Relaxed structures: Pd6Cu2B

In Pd6Cu2B, one Pd atom in 24 was replaced by Li, Ni or Ag. All runs used one cell of 36 atoms, in which the atoms and the lattice relaxed.

Pd6Cu2B (Fm-3m), relaxed in r2SCAN+rVV10:
{"group": "Fm-3m", "cell": {"a": 7.882}, "sites": [["B", "4a", 0, 0, 0], ["Cu", "8c", 0.25, 0.25, 0.25], ["Pd", "24e", 0, 0, 0.2565]]}

Pd6Cu2B (Fm-3m), relaxed in HSE06:
{"group": "Fm-3m", "cell": {"a": 7.939}, "sites": [["B", "4a", 0, 0, 0], ["Cu", "8c", 0.25, 0.25, 0.25], ["Pd", "24e", 0, 0, 0.2552]]}

Pd6Cu2B (Fm-3m), relaxed in HISS:
{"group": "Fm-3m", "cell": {"a": 7.935}, "sites": [["B", "4a", 0, 0, 0], ["Cu", "8c", 0.25, 0.25, 0.25], ["Pd", "24e", 0, 0, 0.2546]]}

Li substituting for Pd in Pd6Cu2B (Fm-3m), 1 in 24, relaxed in r2SCAN:
{"group": "P4mm", "cell": {"a": 7.917, "c": 7.878}, "sites": [["B", "1a", 0, 0, 0.0011], ["B", "1b", 0.5, 0.5, 0.9837], ["B", "2c", 0, 0.5, 0.5023], ["Cu", "4d", 0.2457, 0.2457, 0.2502], ["Cu", "4d", 0.2512, 0.2512, 0.7503], ["Li", "1b", 0.5, 0.5, 0.262], ["Pd", "1a", 0, 0, 0.258], ["Pd", "1a", 0, 0, 0.7446], ["Pd", "1b", 0.5, 0.5, 0.734], ["Pd", "2c", 0, 0.5, 0.2442], ["Pd", "2c", 0, 0.5, 0.7585], ["Pd", "4e", 0, 0.2445, 0.5018], ["Pd", "4e", 0, 0.257, 0.0002], ["Pd", "4f", 0.2482, 0.5, 0.0077], ["Pd", "4f", 0.2578, 0.5, 0.4914]]}

Li substituting for Pd in Pd6Cu2B (Fm-3m), 1 in 24, relaxed in PBEsol:
{"group": "P4mm", "cell": {"a": 7.862, "c": 7.815}, "sites": [["B", "1a", 0, 0, 0.0009], ["B", "1b", 0.5, 0.5, 0.9861], ["B", "2c", 0, 0.5, 0.5022], ["Cu", "4d", 0.246, 0.246, 0.2501], ["Cu", "4d", 0.2514, 0.2514, 0.7502], ["Li", "1b", 0.5, 0.5, 0.2626], ["Pd", "1a", 0, 0, 0.2583], ["Pd", "1a", 0, 0, 0.7438], ["Pd", "1b", 0.5, 0.5, 0.7346], ["Pd", "2c", 0, 0.5, 0.2436], ["Pd", "2c", 0, 0.5, 0.7589], ["Pd", "4e", 0, 0.244, 0.5016], ["Pd", "4e", 0, 0.2573, 0.0002], ["Pd", "4f", 0.2474, 0.5, 0.0069], ["Pd", "4f", 0.2581, 0.5, 0.492]]}

Li substituting for Pd in Pd6Cu2B (Fm-3m), 1 in 24, relaxed in r2SCAN+rVV10:
{"group": "P4mm", "cell": {"a": 7.886, "c": 7.836}, "sites": [["B", "1a", 0, 0, 0.0011], ["B", "1b", 0.5, 0.5, 0.9849], ["B", "2c", 0, 0.5, 0.5024], ["Cu", "4d", 0.2458, 0.2458, 0.2502], ["Cu", "4d", 0.2514, 0.2514, 0.7502], ["Li", "1b", 0.5, 0.5, 0.2623], ["Pd", "1a", 0, 0, 0.2583], ["Pd", "1a", 0, 0, 0.7441], ["Pd", "1b", 0.5, 0.5, 0.7342], ["Pd", "2c", 0, 0.5, 0.2439], ["Pd", "2c", 0, 0.5, 0.7589], ["Pd", "4e", 0, 0.2443, 0.5018], ["Pd", "4e", 0, 0.2571, 0.0002], ["Pd", "4f", 0.2479, 0.5, 0.0076], ["Pd", "4f", 0.2581, 0.5, 0.4911]]}

Li substituting for Pd in Pd6Cu2B (Fm-3m), 1 in 24, relaxed in HSE06:
{"group": "P4mm", "cell": {"a": 7.941, "c": 7.904}, "sites": [["B", "1a", 0, 0, 0.0009], ["B", "1b", 0.5, 0.5, 0.9812], ["B", "2c", 0, 0.5, 0.5017], ["Cu", "4d", 0.2454, 0.2454, 0.2503], ["Cu", "4d", 0.2514, 0.2514, 0.7504], ["Li", "1b", 0.5, 0.5, 0.2625], ["Pd", "1a", 0, 0, 0.2566], ["Pd", "1a", 0, 0, 0.7456], ["Pd", "1b", 0.5, 0.5, 0.7347], ["Pd", "2c", 0, 0.5, 0.2451], ["Pd", "2c", 0, 0.5, 0.7571], ["Pd", "4e", 0, 0.2455, 0.5018], ["Pd", "4e", 0, 0.2559, 0.0001], ["Pd", "4f", 0.2495, 0.5, 0.0076], ["Pd", "4f", 0.2565, 0.5, 0.4925]]}

Li substituting for Pd in Pd6Cu2B (Fm-3m), 1 in 24, relaxed in HISS:
{"group": "P4mm", "cell": {"a": 7.942, "c": 7.894}, "sites": [["B", "1a", 0, 0, 0.0007], ["B", "1b", 0.5, 0.5, 0.98], ["B", "2c", 0, 0.5, 0.5016], ["Cu", "4d", 0.2449, 0.2449, 0.2504], ["Cu", "4d", 0.2514, 0.2514, 0.7504], ["Li", "1b", 0.5, 0.5, 0.263], ["Pd", "1a", 0, 0, 0.2561], ["Pd", "1a", 0, 0, 0.746], ["Pd", "1b", 0.5, 0.5, 0.735], ["Pd", "2c", 0, 0.5, 0.2454], ["Pd", "2c", 0, 0.5, 0.7565], ["Pd", "4e", 0, 0.2461, 0.5018], ["Pd", "4e", 0, 0.2553, 0], ["Pd", "4f", 0.2503, 0.5, 0.0078], ["Pd", "4f", 0.2559, 0.5, 0.4926]]}

Ni substituting for Pd in Pd6Cu2B (Fm-3m), 1 in 24, relaxed in r2SCAN:
{"group": "P4mm", "cell": {"a": 7.929, "c": 7.816}, "sites": [["B", "1a", 0, 0, 0.0002], ["B", "1b", 0.5, 0.5, 0.011], ["B", "2c", 0, 0.5, 0.5005], ["Cu", "4d", 0.2515, 0.2515, 0.7495], ["Cu", "4d", 0.2518, 0.2518, 0.2494], ["Ni", "1b", 0.5, 0.5, 0.2567], ["Pd", "1a", 0, 0, 0.2581], ["Pd", "1a", 0, 0, 0.7422], ["Pd", "1b", 0.5, 0.5, 0.7459], ["Pd", "2c", 0, 0.5, 0.2426], ["Pd", "2c", 0, 0.5, 0.7576], ["Pd", "4e", 0, 0.2449, 0.5003], ["Pd", "4e", 0, 0.2559, 0.9996], ["Pd", "4f", 0.2456, 0.5, 0.0046], ["Pd", "4f", 0.2589, 0.5, 0.4927]]}

Ni substituting for Pd in Pd6Cu2B (Fm-3m), 1 in 24, relaxed in PBEsol:
{"group": "P4mm", "cell": {"a": 7.87, "c": 7.763}, "sites": [["B", "1a", 0, 0, 0.0002], ["B", "1b", 0.5, 0.5, 0.0099], ["B", "2c", 0, 0.5, 0.5006], ["Cu", "4d", 0.2514, 0.2514, 0.7494], ["Cu", "4d", 0.2514, 0.2514, 0.2494], ["Ni", "1b", 0.5, 0.5, 0.2574], ["Pd", "1a", 0, 0, 0.2583], ["Pd", "1a", 0, 0, 0.7419], ["Pd", "1b", 0.5, 0.5, 0.7451], ["Pd", "2c", 0, 0.5, 0.2423], ["Pd", "2c", 0, 0.5, 0.7581], ["Pd", "4e", 0, 0.2443, 0.5003], ["Pd", "4e", 0, 0.2564, 0.9997], ["Pd", "4f", 0.2452, 0.5, 0.0044], ["Pd", "4f", 0.2592, 0.5, 0.493]]}

Ni substituting for Pd in Pd6Cu2B (Fm-3m), 1 in 24, relaxed in r2SCAN+rVV10:
{"group": "P4mm", "cell": {"a": 7.896, "c": 7.781}, "sites": [["B", "1a", 0, 0, 0.0002], ["B", "1b", 0.5, 0.5, 0.0113], ["B", "2c", 0, 0.5, 0.5005], ["Cu", "4d", 0.2515, 0.2515, 0.7494], ["Cu", "4d", 0.2517, 0.2517, 0.2494], ["Ni", "1b", 0.5, 0.5, 0.2573], ["Pd", "1a", 0, 0, 0.2583], ["Pd", "1a", 0, 0, 0.7419], ["Pd", "1b", 0.5, 0.5, 0.7456], ["Pd", "2c", 0, 0.5, 0.2423], ["Pd", "2c", 0, 0.5, 0.758], ["Pd", "4e", 0, 0.2446, 0.5003], ["Pd", "4e", 0, 0.2562, 0.9996], ["Pd", "4f", 0.2454, 0.5, 0.0045], ["Pd", "4f", 0.2592, 0.5, 0.4927]]}

Ni substituting for Pd in Pd6Cu2B (Fm-3m), 1 in 24, relaxed in HSE06:
{"group": "P4mm", "cell": {"a": 7.949, "c": 7.845}, "sites": [["B", "1a", 0, 0, 0], ["B", "1b", 0.5, 0.5, 0.0119], ["B", "2c", 0, 0.5, 0.5002], ["Cu", "4d", 0.2515, 0.2515, 0.7495], ["Cu", "4d", 0.2515, 0.2515, 0.2495], ["Ni", "1b", 0.5, 0.5, 0.254], ["Pd", "1a", 0, 0, 0.2567], ["Pd", "1a", 0, 0, 0.7432], ["Pd", "1b", 0.5, 0.5, 0.7474], ["Pd", "2c", 0, 0.5, 0.2436], ["Pd", "2c", 0, 0.5, 0.7562], ["Pd", "4e", 0, 0.2458, 0.5001], ["Pd", "4e", 0, 0.2549, 0.9996], ["Pd", "4f", 0.2464, 0.5, 0.0046], ["Pd", "4f", 0.2578, 0.5, 0.4935]]}

Ni substituting for Pd in Pd6Cu2B (Fm-3m), 1 in 24, relaxed in HISS:
{"group": "P4mm", "cell": {"a": 7.944, "c": 7.84}, "sites": [["B", "1a", 0, 0, 0.9999], ["B", "1b", 0.5, 0.5, 0.0135], ["B", "2c", 0, 0.5, 0.5], ["Cu", "4d", 0.2516, 0.2516, 0.7494], ["Cu", "4d", 0.2516, 0.2516, 0.2494], ["Ni", "1b", 0.5, 0.5, 0.2528], ["Pd", "1a", 0, 0, 0.256], ["Pd", "1a", 0, 0, 0.7436], ["Pd", "1b", 0.5, 0.5, 0.7484], ["Pd", "2c", 0, 0.5, 0.2441], ["Pd", "2c", 0, 0.5, 0.7555], ["Pd", "4e", 0, 0.2463, 0.5], ["Pd", "4e", 0, 0.2544, 0.9996], ["Pd", "4f", 0.2468, 0.5, 0.0045], ["Pd", "4f", 0.2574, 0.5, 0.4937]]}

Ag substituting for Pd in Pd6Cu2B (Fm-3m), 1 in 24, relaxed in r2SCAN:
{"group": "P4mm", "cell": {"a": 7.917, "c": 7.951}, "sites": [["Ag", "1b", 0.5, 0.5, 0.259], ["B", "1a", 0, 0, 0.0007], ["B", "1b", 0.5, 0.5, 0.9829], ["B", "2c", 0, 0.5, 0.5009], ["Cu", "4d", 0.2458, 0.2458, 0.2503], ["Cu", "4d", 0.2497, 0.2497, 0.7507], ["Pd", "1a", 0, 0, 0.2565], ["Pd", "1a", 0, 0, 0.7451], ["Pd", "1b", 0.5, 0.5, 0.7363], ["Pd", "2c", 0, 0.5, 0.2446], ["Pd", "2c", 0, 0.5, 0.757], ["Pd", "4e", 0, 0.2436, 0.5011], ["Pd", "4e", 0, 0.2567, 0.0002], ["Pd", "4f", 0.2454, 0.5, 0.0016], ["Pd", "4f", 0.2551, 0.5, 0.4998]]}

Ag substituting for Pd in Pd6Cu2B (Fm-3m), 1 in 24, relaxed in PBEsol:
{"group": "P4mm", "cell": {"a": 7.859, "c": 7.889}, "sites": [["Ag", "1b", 0.5, 0.5, 0.2586], ["B", "1a", 0, 0, 0.0006], ["B", "1b", 0.5, 0.5, 0.9857], ["B", "2c", 0, 0.5, 0.5008], ["Cu", "4d", 0.2464, 0.2464, 0.2503], ["Cu", "4d", 0.2498, 0.2498, 0.7506], ["Pd", "1a", 0, 0, 0.2569], ["Pd", "1a", 0, 0, 0.7445], ["Pd", "1b", 0.5, 0.5, 0.7372], ["Pd", "2c", 0, 0.5, 0.244], ["Pd", "2c", 0, 0.5, 0.7572], ["Pd", "4e", 0, 0.2431, 0.501], ["Pd", "4e", 0, 0.2571, 0.0002], ["Pd", "4f", 0.2446, 0.5, 0.0011], ["Pd", "4f", 0.2557, 0.5, 0.5]]}

Ag substituting for Pd in Pd6Cu2B (Fm-3m), 1 in 24, relaxed in r2SCAN+rVV10:
{"group": "P4mm", "cell": {"a": 7.882, "c": 7.916}, "sites": [["Ag", "1b", 0.5, 0.5, 0.2588], ["B", "1a", 0, 0, 0.0008], ["B", "1b", 0.5, 0.5, 0.9834], ["B", "2c", 0, 0.5, 0.501], ["Cu", "4d", 0.2461, 0.2461, 0.2503], ["Cu", "4d", 0.2497, 0.2497, 0.7507], ["Pd", "1a", 0, 0, 0.2568], ["Pd", "1a", 0, 0, 0.7449], ["Pd", "1b", 0.5, 0.5, 0.7363], ["Pd", "2c", 0, 0.5, 0.2443], ["Pd", "2c", 0, 0.5, 0.7572], ["Pd", "4e", 0, 0.2433, 0.5012], ["Pd", "4e", 0, 0.2569, 0.0002], ["Pd", "4f", 0.245, 0.5, 0.0016], ["Pd", "4f", 0.2555, 0.5, 0.4996]]}

Ag substituting for Pd in Pd6Cu2B (Fm-3m), 1 in 24, relaxed in HSE06:
{"group": "P4mm", "cell": {"a": 7.941, "c": 7.976}, "sites": [["Ag", "1b", 0.5, 0.5, 0.2591], ["B", "1a", 0, 0, 0.0008], ["B", "1b", 0.5, 0.5, 0.9802], ["B", "2c", 0, 0.5, 0.5009], ["Cu", "4d", 0.2458, 0.2458, 0.2504], ["Cu", "4d", 0.2498, 0.2498, 0.7509], ["Pd", "1a", 0, 0, 0.2555], ["Pd", "1a", 0, 0, 0.7462], ["Pd", "1b", 0.5, 0.5, 0.7364], ["Pd", "2c", 0, 0.5, 0.2455], ["Pd", "2c", 0, 0.5, 0.7561], ["Pd", "4e", 0, 0.2447, 0.5013], ["Pd", "4e", 0, 0.2556, 0.0002], ["Pd", "4f", 0.2469, 0.5, 0.0016], ["Pd", "4f", 0.254, 0.5, 0.4999]]}

Ag substituting for Pd in Pd6Cu2B (Fm-3m), 1 in 24, relaxed in HISS:
{"group": "P4mm", "cell": {"a": 7.938, "c": 7.973}, "sites": [["Ag", "1b", 0.5, 0.5, 0.2591], ["B", "1a", 0, 0, 0.0009], ["B", "1b", 0.5, 0.5, 0.9783], ["B", "2c", 0, 0.5, 0.501], ["Cu", "4d", 0.2456, 0.2456, 0.2505], ["Cu", "4d", 0.2498, 0.2498, 0.7509], ["Pd", "1a", 0, 0, 0.255], ["Pd", "1a", 0, 0, 0.7468], ["Pd", "1b", 0.5, 0.5, 0.7362], ["Pd", "2c", 0, 0.5, 0.2461], ["Pd", "2c", 0, 0.5, 0.7557], ["Pd", "4e", 0, 0.2453, 0.5014], ["Pd", "4e", 0, 0.255, 0.0002], ["Pd", "4f", 0.2477, 0.5, 0.0018], ["Pd", "4f", 0.2534, 0.5, 0.4997]]}
